Relaxed structures: Cd3ZnTe4

One point defect at a time was put into Cd3ZnTe4: Cd vacancy (site 1 of 3); Te vacancy (site 3 of 4). The perfect cell has 32 atoms. Its lattice was held, and the atoms relaxed.

Cd3ZnTe4 (Pm), relaxed in SG4 (VASP):
{"group": "Pm", "cell": {"a": 7.401, "b": 4.499, "c": 7.817, "beta": 90.03}, "sites": [["Cd", "1a", 0.9997, 0, 0.3394], ["Cd", "1b", 0.5014, 0.5, 0.165], ["Cd", "1b", 0.9949, 0.5, 0.8272], ["Te", "1a", 0.1449, 0, 0.6688], ["Te", "1a", 0.6207, 0, 0.3492], ["Te", "1b", 0.122, 0.5, 0.1639], ["Te", "1b", 0.6149, 0.5, 0.819], ["Zn", "1a", 0.5015, 0, 0.6674]]}

A neutral Cd vacancy (site 1 of 3) in Cd3ZnTe4 (Pm), 32-atom cell, spin-polarized, relaxed in r2SCAN (our DFT code):
31
Lattice="-7.4773 0 7.8932 7.4816 0 7.8973 7.4794 9.0799 0.002" pbc="T T T"
Te 4.606 6.825 1.426
Zn 3.764 4.544 2.619
Te 1.055 0 2.886
Te -2.601 0 5.119
Te 4.654 0 5.144
Te 4.632 4.535 5.154
Cd 0.011 4.466 5.261
Cd 7.49 4.614 5.263
Te 0.838 2.038 6.447
Te 8.318 7.042 6.449
Cd -3.712 2.165 6.525
Cd 3.768 6.915 6.527
Cd 3.644 2.264 6.6
Te 0.915 6.798 6.641
Cd 11.123 6.816 6.602
Cd -0.004 2.252 9.138
Cd 7.476 6.828 9.14
Cd 7.481 2.192 9.346
Te -2.873 2.259 9.3
Te 4.608 2.255 9.321
Te 4.607 6.821 9.302
Cd 0.002 6.888 9.344
Zn -3.78 0 10.517
Te 1.086 0 10.514
Te 1.079 4.516 10.505
Zn 3.766 4.536 10.514
Te 8.558 4.564 10.507
Zn 3.763 0 10.638
Te 4.634 4.545 13.049
Cd -0.002 0 13.121
Te 0.918 2.282 14.536

A neutral Cd vacancy (site 1 of 3) in Cd3ZnTe4 (Pm), 32-atom cell, spin-polarized, relaxed in PBEsol (our DFT code):
31
Lattice="-7.4025 0 7.8115 7.4058 0 7.8146 7.4042 8.9918 0.0016" pbc="T T T"
Te 4.56 6.763 1.407
Zn 3.729 4.502 2.588
Te 1.017 0 2.924
Te -2.507 0 5.07
Te 4.608 0 5.091
Te 4.586 4.49 5.107
Cd 0.015 4.414 5.211
Cd 7.419 4.578 5.213
Te 0.808 1.965 6.348
Te 8.213 7.026 6.349
Cd -3.667 2.131 6.452
Cd 3.59 2.237 6.53
Cd 10.994 6.755 6.532
Cd 3.737 6.861 6.453
Te 0.915 6.729 6.575
Cd -0.005 2.224 9.029
Cd 7.4 6.767 9.03
Te -2.845 2.232 9.201
Te 4.561 2.229 9.22
Te 4.56 6.76 9.203
Cd 7.408 2.155 9.254
Cd 0.004 6.836 9.252
Zn -3.765 0 10.41
Te 1.077 0 10.403
Te 1.062 4.472 10.39
Zn 3.731 4.49 10.401
Te 8.466 4.52 10.391
Zn 3.733 0 10.542
Te 4.587 4.502 12.92
Cd -0.001 0 12.989
Te 0.916 2.263 14.388

A neutral Te vacancy (site 3 of 4) in Cd3ZnTe4 (Pm), 32-atom cell, relaxed in r2SCAN (our DFT code):
31
Lattice="-7.4773 0 7.8932 7.4816 0 7.8973 7.4794 9.0799 0.002" pbc="T T T"
Te 8.42 8.859 2.466
Zn 3.611 3.926 2.947
Cd -0.073 4.546 5.171
Te 4.769 4.551 5.174
Cd 7.687 4.61 5.178
Cd 7.687 9.01 5.178
Te 12.061 8.996 5.156
Te 4.769 9.069 5.174
Cd 3.75 2.237 6.548
Cd -3.73 2.303 6.546
Te 0.891 6.81 6.544
Te 0.911 2.284 6.563
Cd 3.678 6.81 6.552
Te 8.761 6.81 6.62
Cd 11.803 6.81 7.218
Cd -0.875 6.81 8.895
Cd 7.508 6.81 9.098
Te -2.845 2.107 9.297
Cd 7.524 2.206 9.28
Cd 0.044 2.334 9.278
Te 4.634 2.433 9.299
Te 4.663 6.81 9.265
Te 0.942 4.761 10.359
Te 1.116 0.012 10.489
Te 8.595 4.528 10.491
Zn 3.636 4.664 10.527
Zn 3.636 8.956 10.527
Zn 3.613 0.614 10.842
Te 4.584 4.624 13.049
Cd 7.409 9.074 13.068
Te 0.913 2.256 14.458

A neutral Te vacancy (site 3 of 4) in Cd3ZnTe4 (Pm), 32-atom cell, relaxed in PBEsol (our DFT code):
31
Lattice="-7.4025 0 7.8115 7.4058 0 7.8146 7.4042 8.9918 0.0016" pbc="T T T"
Te 8.32 8.757 2.429
Zn 3.587 3.907 2.907
Cd -0.076 4.505 5.117
Te 4.734 4.512 5.133
Cd 7.616 4.564 5.124
Cd 7.616 8.923 5.124
Te 11.931 8.899 5.11
Te 4.734 8.976 5.133
Cd 3.715 2.221 6.477
Cd -3.689 2.275 6.475
Te 0.903 2.266 6.494
Te 0.87 6.744 6.494
Cd 3.636 6.744 6.486
Te 8.699 6.744 6.545
Cd 11.68 6.744 7.139
Cd -0.876 6.744 8.819
Cd 7.434 6.744 8.994
Te -2.813 2.078 9.195
Cd 7.447 2.186 9.184
Cd 0.043 2.31 9.182
Te 4.591 2.418 9.197
Te 4.617 6.744 9.166
Te 0.918 4.731 10.24
Te 1.096 0.007 10.38
Te 8.5 4.489 10.382
Zn 3.594 4.618 10.415
Zn 3.594 8.869 10.415
Zn 3.589 0.589 10.72
Te 4.529 4.588 12.921
Cd 7.329 8.983 12.932
Te 0.904 2.23 14.307

A neutral Te vacancy (site 3 of 4) in Cd3ZnTe4 (Pm), 32-atom cell, relaxed in SG4 (VASP):
31
Lattice="-7.3991 0 7.8154 7.4028 0 7.8189 7.401 8.9971 0.0018" pbc="T T T"
Te 8.319 8.756 2.424
Zn 3.585 3.899 2.915
Cd -0.085 4.512 5.12
Te 4.74 4.516 5.135
Cd 7.626 4.564 5.124
Cd 7.626 8.931 5.124
Te 11.914 8.9 5.109
Te 4.74 8.98 5.135
Cd 3.714 2.225 6.476
Cd -3.686 2.274 6.475
Te 0.899 2.272 6.498
Te 0.865 6.748 6.505
Cd 3.633 6.748 6.487
Te 8.704 6.748 6.546
Cd 11.675 6.748 7.147
Cd -0.879 6.748 8.837
Cd 7.429 6.748 8.994
Te -2.813 2.073 9.198
Cd 7.446 2.188 9.194
Cd 0.045 2.31 9.193
Te 4.588 2.425 9.2
Te 4.613 6.748 9.17
Te 0.92 4.74 10.239
Te 1.096 0.004 10.387
Te 8.497 4.495 10.389
Zn 3.593 4.622 10.417
Zn 3.593 8.874 10.417
Zn 3.587 0.6 10.732
Te 4.515 4.596 12.925
Cd 7.318 8.984 12.939
Te 0.901 2.227 14.315
